Tetragonal Pb2In from first principles

Pb2In was built from Hg2In (I4/mmm; itself made from Hg2Cd by substitution) by replacing Hg by Pb.

How was it computed?
VASP relaxed the cell in PBEsol, with PBE PAW potentials (In_d, Pb_d), a 450 eV cutoff, Gaussian smearing of 0.1 eV. A copy was also relaxed with the machine-learned potential PET-MAD-S 1.6.

Computing times, on virtual CPUs of a shared server
Method | k-points | One run
PBEsol (VASP) | 11×11×11 | 66 s on 1 CPU
SCAN (VASP) | 11×11×11 | 6.6 min on 1 CPU
PET-MAD-S 1.6 | n/a | under 1 s on 1 CPU
One run is the wall time to compute the 3-atom cell from scratch, at fixed geometry with those k-points, plus any analysis of its bands, orbitals and charges, which differs between methods.

A machine-learned potential finds that this structure, once disturbed, distorts and gains at least 20 meV per atom. The density of states is a broadened average over interpolated bands, and can be 20% or more from the value at the Fermi level itself. The Fermi velocity is from interpolated bands, which at times puts it 10 to 20% too low.

Where are the atoms?
The crystal is tetragonal, I4/mmm (No. 139), with a = 4.099 Å, c = 10.267 Å. Its sites are In 2a (0, 0, 0); Pb 4e (0, 0, 0.3355).

What does the calculation predict?
Property | PBEsol | PET-MAD-S 1.6
Formation energy (eV/atom) | 0.026 | 0.029
Volume per atom (Å³) | 28.75 | 29.76
Density of states at E_F (states/eV per atom) | 0.54 | n/a
Highest phonon at Γ (cm⁻¹) | 84 | 72
Mean Fermi velocity (10⁵ m/s) | 11.9 | n/a

It has no band gap in PBEsol.

What is known of its stability?
At 0 K, PBEsol finds no imaginary vibration at the zone centre, though local-orbital PBE+D3(BJ) in the program CP2K finds almost no stiffness against one strain. In PBEsol it is unstable against its elements.